Relaxed structures: CuAgAl2S3Te

In CuAgAl2S3Te, every Al atom was replaced by Sc, Ga or In. Each began in the structure of CuAgAl2S3Te, and the atoms and the lattice relaxed within its symmetry.

CuAgSc2S3Te (Cm), relaxed in PBEsol (VASP):
{"group": "Cm", "cell": {"a": 8.35, "b": 8.341, "c": 6.758, "beta": 127.02}, "sites": [["Ag", "2a", 0.3963, 0, 0.6953], ["Cu", "2a", 0.3752, 0.5, 0.738], ["S", "2a", 0.2821, 0.5, 0.9924], ["S", "4b", 0.286, 0.2719, 0.508], ["Sc", "4b", 0.4257, 0.2722, 0.2783], ["Te", "2a", 0.2628, 0, 0.9872]]}

CuAgSc2S3Te (Cm), relaxed in r2SCAN (VASP):
{"group": "Cm", "cell": {"a": 8.399, "b": 8.421, "c": 6.859, "beta": 126.3}, "sites": [["Ag", "2a", 0.3644, 0.5, 0.2826], ["Cu", "2a", 0.409, 0, 0.2751], ["S", "2a", 0.4828, 0, 0.9984], ["S", "4b", 0.4987, 0.2314, 0.4959], ["Sc", "4b", 0.3586, 0.2311, 0.7252], ["Te", "2a", 0.0208, 0, 0.016]]}

CuAgGa2S3Te (Cm), relaxed in PBEsol (VASP) (doubtful: two programs disagree under PBEsol):
{"group": "Cm", "cell": {"a": 7.607, "b": 7.882, "c": 6.815, "beta": 123.1}, "sites": [["Ag", "2a", 0.4346, 0, 0.719], ["Cu", "2a", 0.3624, 0.5, 0.7287], ["Ga", "4b", 0.4088, 0.2613, 0.2625], ["S", "2a", 0.3126, 0.5, 0.0309], ["S", "4b", 0.2739, 0.2663, 0.4987], ["Te", "2a", 0.2647, 0, 0.9845]]}

CuAgGa2S3Te (Cm), relaxed in r2SCAN (VASP) (doubtful: two programs disagree under PBEsol):
{"group": "Cm", "cell": {"a": 7.633, "b": 7.908, "c": 6.883, "beta": 122.62}, "sites": [["Ag", "2a", 0.3422, 0.5, 0.2814], ["Cu", "2a", 0.4153, 0, 0.2693], ["Ga", "4b", 0.3705, 0.2391, 0.7377], ["S", "2a", 0.4639, 0, 0.9639], ["S", "4b", 0.0084, 0.2673, 0.5061], ["Te", "2a", 0.0126, 0, 0.0123]]}

CuAgSc2S3Te (Cm), held on the lattice of CuAgAl2S3Te, relaxed in HSE06 (VASP):
{"group": "Cm", "cell": {"a": 7.588, "b": 7.9, "c": 6.908, "beta": 122.4}, "sites": [["Ag", "2a", 0.3121, 0.5, 0.293], ["Cu", "2a", 0.3965, 0, 0.2813], ["S", "2a", 0.441, 0, 0.9729], ["S", "4b", 0.025, 0.259, 0.4829], ["Sc", "4b", 0.3984, 0.2371, 0.7358], ["Te", "2a", 0.4952, 0.5, 0.0299]]}

CuAgSc2S3Te (Cm), held on the lattice of CuAgAl2S3Te, relaxed in PBEsol (VASP):
{"group": "Cm", "cell": {"a": 7.563, "b": 7.871, "c": 6.776, "beta": 122.91}, "sites": [["Ag", "2a", 0.4786, 0, 0.7114], ["Cu", "2a", 0.3771, 0.5, 0.7015], ["S", "2a", 0.3512, 0.5, 0.0254], ["S", "4b", 0.2511, 0.2526, 0.5257], ["Sc", "4b", 0.3729, 0.2658, 0.2641], ["Te", "2a", 0.2848, 0, 0.9676]]}

CuAgSc2S3Te (Cm), held on the lattice of CuAgAl2S3Te, relaxed in r2SCAN (VASP):
{"group": "Cm", "cell": {"a": 7.582, "b": 7.885, "c": 6.848, "beta": 122.4}, "sites": [["Ag", "2a", 0.4676, 0, 0.7], ["Cu", "2a", 0.3833, 0.5, 0.7189], ["S", "2a", 0.337, 0.5, 0.0242], ["S", "4b", 0.2541, 0.26, 0.5217], ["Sc", "4b", 0.3801, 0.2633, 0.2655], ["Te", "2a", 0.2835, 0, 0.9683]]}
